Relaxed structures: CoAgGe2

Hydrostatic pressure was applied to CoAgGe2. The atoms and the lattice relaxed at each pressure.

CoAgGe2 (Pmn21), unstable to distortion according to a learned potential, relaxed in PBEsol:
{"group": "Pmn2_1", "cell": {"a": 3.372, "b": 5.802, "c": 6.201}, "sites": [["Ag", "2a", 0, 0.2772, 0.6842], ["Co", "2a", 0, 0.7425, 0.8142], ["Ge", "2a", 0, 0.4016, 0.0837], ["Ge", "2a", 0, 0.9644, 0.4178]]}

CoAgGe2 (Pmn21), at 1.5 GPa, relaxed in PBEsol:
{"group": "Pmn2_1", "cell": {"a": 3.365, "b": 5.779, "c": 6.164}, "sites": [["Ag", "2a", 0, 0.2775, 0.6832], ["Co", "2a", 0, 0.7444, 0.8137], ["Ge", "2a", 0, 0.4017, 0.0837], ["Ge", "2a", 0, 0.9617, 0.4193]]}

CoAgGe2 (Pmn21), at 3 GPa, relaxed in PBEsol:
{"group": "Pmn2_1", "cell": {"a": 3.355, "b": 5.759, "c": 6.135}, "sites": [["Ag", "2a", 0, 0.2777, 0.6825], ["Co", "2a", 0, 0.7456, 0.8136], ["Ge", "2a", 0, 0.4016, 0.0837], ["Ge", "2a", 0, 0.96, 0.4202]]}

CoAgGe2 (Pmn21), at 4.5 GPa, relaxed in PBEsol:
{"group": "Pmn2_1", "cell": {"a": 3.344, "b": 5.741, "c": 6.11}, "sites": [["Ag", "2a", 0, 0.2778, 0.6819], ["Co", "2a", 0, 0.7467, 0.8136], ["Ge", "2a", 0, 0.4015, 0.0835], ["Ge", "2a", 0, 0.9585, 0.4209]]}
